BiP4TaO10 (Pc)

This crystal was derived from SbP4TaO10 (Pc; itself made from Bi2SeO5 by substitution) by replacing Sb by Bi.

The geometry is from PBE (our DFT code, 420 eV cutoff) under symmetry constraints. Single-point runs followed with the hybrid HSE06@PBE (GPAW). Values from the machine-learned potential MACE-MPA-0 follow a separate relaxation.

Computing times, on virtual CPUs of a shared Intel Xeon (Granite Rapids) server
Method | k-points | One run
PBE (our DFT code) | 3×2×4 | 3.6 min on 2 CPUs
r2SCAN (our DFT code) | 3×2×4 | 2.3 min on 2 CPUs
HSE06@PBE (GPAW) | 2×1×2 | not given
MACE-MPA-0 | n/a | under 1 s on 1 CPU
One run is the wall time to compute the 32-atom cell from scratch, at fixed geometry with those k-points, plus any analysis of its bands, orbitals and charges, which differs between methods.

Spin-orbit coupling is left out of the properties listed below, though the crystal holds Bi. The formation energy's elemental references include orthorhombic P.

Monoclinic, Pc (No. 7), with a = 7.818 Å, b = 10.252 Å, c = 6.768 Å, β = 113.8°
O 2a (0.336, 0.2173, 0.492), 2a (0.677, 0.1251, 0.418), 2a (0.287, 0.5779, 0.444), 2a (0.630, 0.3948, 0.186), 2a (0.498, 0.2389, 0.883), 2a (0.277, 0.0437, 0.714), 2a (0.958, 0.0006, 0.789), 2a (0.935, 0.2632, 0.315), 2a (0.031, 0.7410, 0.240), 2a (0.936, 0.5099, 0.261)
P 2a (0.445, 0.3119, 0.056), 2a (0.451, 0.1208, 0.686), 2a (0.092, 0.5960, 0.201), 2a (0.833, 0.3721, 0.138)
Bi 2a (0.196, 0.1632, 0.161)
Ta 2a (0.918, 0.1110, 0.513)

Property | Method and value
Band gap (eV) | PBE gives 1.41, HSE06@PBE gives 2.59
Formation energy (eV/atom) | PBE gives −1.675, MACE-MPA-0 gives −1.876
Volume per atom (Å³) | PBE gives 15.51, MACE-MPA-0 gives 15.40
Bulk modulus (GPa) | MACE-MPA-0 gives 43
Harmonic-mean electron mass (m_e) | PBE gives 1.841

In PBE the gap is direct.

At 0 K, MACE-MPA-0 finds no imaginary vibration in a supercell of 64 atoms.